Relaxed structures: TiTaO4

The outermost plane of O on both faces of a (010) film of TiTaO4 was replaced by S or Se. The film has 24 atoms in its cell. They relaxed, at the in-plane lattice that an earlier step gave it.

A (010) film of TiTaO4, about 11 Å thick (on the ordered crystal's own axes), spin-polarized, relaxed in PBEsol:
24
Lattice="5.0235 0 0 -0.116 4.6684 0 0 0 22.9428" pbc="T T F"
O 2.352 1.216 6.491
O 0.043 3.452 6.491
Ta 3.71 2.334 7.19
Ti 1.256 0 7.536
O 4.697 1.027 8.114
O 2.722 3.641 8.114
O 2.121 1.129 9.273
O 0.274 3.54 9.273
Ti 3.768 0 9.634
Ta 1.198 2.334 10.434
O 4.581 1.276 10.867
O 2.838 3.393 10.867
O 2.069 1.276 12.076
O 0.326 3.393 12.076
Ta 3.71 2.334 12.509
Ti 1.256 0 13.309
O 4.633 1.129 13.67
O 2.786 3.54 13.67
O 2.186 1.027 14.829
O 0.21 3.641 14.829
Ti 3.768 0 15.406
Ta 1.198 2.334 15.753
O 4.864 1.216 16.452
O 2.555 3.452 16.452

A (010) film of TiTaO4, about 11 Å thick (on the ordered crystal's own axes), with S for the outermost O, spin-polarized, relaxed in PBEsol:
24
Lattice="5.0235 0 0 -0.116 4.6684 0 0 0 22.9603" pbc="T T F"
S 2.345 1.129 5.793
S 0.051 3.54 5.793
Ta 3.71 2.334 7.115
Ti 1.256 0 7.677
O 4.696 1.052 8.108
O 2.723 3.616 8.108
O 2.12 1.128 9.292
O 0.275 3.54 9.292
Ti 3.768 0 9.609
Ta 1.198 2.334 10.461
O 4.573 1.275 10.868
O 2.846 3.393 10.868
O 2.061 1.275 12.092
O 0.335 3.393 12.092
Ta 3.71 2.334 12.499
Ti 1.256 0 13.351
O 4.632 1.128 13.668
O 2.787 3.54 13.668
O 2.185 1.052 14.853
O 0.211 3.616 14.853
Ti 3.768 0 15.284
Ta 1.198 2.334 15.846
S 4.857 1.129 17.167
S 2.563 3.54 17.167

A (010) film of TiTaO4, about 11 Å thick (on the ordered crystal's own axes), with Se for the outermost O, spin-polarized, relaxed in PBEsol:
24
Lattice="5.0235 0 0 -0.116 4.6684 0 0 0 22.9603" pbc="T T F"
Se 2.361 1.099 5.619
Se 0.035 3.569 5.619
Ta 3.71 2.334 7.123
Ti 1.256 0 7.68
O 4.701 1.046 8.103
O 2.718 3.623 8.103
O 2.121 1.131 9.293
O 0.275 3.537 9.293
Ti 3.768 0 9.604
Ta 1.198 2.334 10.464
O 4.571 1.275 10.866
O 2.848 3.393 10.866
O 2.059 1.275 12.094
O 0.336 3.393 12.094
Ta 3.71 2.334 12.496
Ti 1.256 0 13.356
O 4.633 1.131 13.668
O 2.787 3.537 13.668
O 2.189 1.046 14.858
O 0.207 3.623 14.858
Ti 3.768 0 15.28
Ta 1.198 2.334 15.837
Se 4.872 1.099 17.342
Se 2.547 3.569 17.342
